Relaxed structures: Ga2AlP3

In Ga2AlP3, one Ga atom in 8 (site 1 of 2) was replaced by Si, Ge or Sn. All runs used one cell of 24 atoms, in which the atoms and the lattice relaxed.

Si substituting for Ga (site 1 of 2) in Ga2AlP3 (P3m1), 1 in 8, relaxed in PBEsol (VASP):
{"group": "P3m1", "cell": {"a": 7.709, "c": 9.332}, "sites": [["Al", "1c", "2/3", "1/3", 0.9961], ["Al", "3d", 0.1669, 0.3338, 0.0044], ["Ga", "1b", "1/3", "2/3", 0.6704], ["Ga", "3d", 0.0035, 0.5018, 0.3326], ["Ga", "3d", 0.3299, 0.1649, 0.6656], ["P", "1a", 0, 0, 0.0932], ["P", "1b", "1/3", "2/3", 0.4182], ["P", "1c", "2/3", "1/3", 0.7415], ["P", "3d", 0.1658, 0.3316, 0.7513], ["P", "3d", 0.3265, 0.1632, 0.4123], ["P", "3d", 0.5008, 0.0016, 0.0819], ["Si", "1a", 0, 0, 0.3366]]}

Ge substituting for Ga (site 1 of 2) in Ga2AlP3 (P3m1), 1 in 8, relaxed in PBEsol (VASP):
{"group": "P3m1", "cell": {"a": 7.727, "c": 9.412}, "sites": [["Al", "1c", "2/3", "1/3", 0.0006], ["Al", "3d", 0.167, 0.3339, 0.0009], ["Ga", "1b", "1/3", "2/3", 0.6671], ["Ga", "3d", 0.0025, 0.5013, 0.3319], ["Ga", "3d", 0.3336, 0.1668, 0.6673], ["Ge", "1a", 0, 0, 0.3373], ["P", "1a", 0, 0, 0.0838], ["P", "1b", "1/3", "2/3", 0.4168], ["P", "1c", "2/3", "1/3", 0.7493], ["P", "3d", 0.1664, 0.3327, 0.7494], ["P", "3d", 0.3406, 0.1703, 0.4165], ["P", "3d", 0.5, 0, 0.0824]]}

Sn substituting for Ga (site 1 of 2) in Ga2AlP3 (P3m1), 1 in 8, relaxed in PBEsol (VASP):
{"group": "P3m1", "cell": {"a": 7.772, "c": 9.464}, "sites": [["Al", "1c", "2/3", "1/3", 0.0035], ["Al", "3d", 0.1691, 0.3382, 0.9976], ["Ga", "1b", "1/3", "2/3", 0.6641], ["Ga", "3d", 0.0044, 0.5022, 0.3314], ["Ga", "3d", 0.3357, 0.1678, 0.6722], ["P", "1a", 0, 0, 0.067], ["P", "1b", "1/3", "2/3", 0.4154], ["P", "1c", "2/3", "1/3", 0.7543], ["P", "3d", 0.0002, 0.5001, 0.0828], ["P", "3d", 0.1675, 0.335, 0.7474], ["P", "3d", 0.3541, 0.1771, 0.4222], ["Sn", "1a", 0, 0, 0.3348]]}
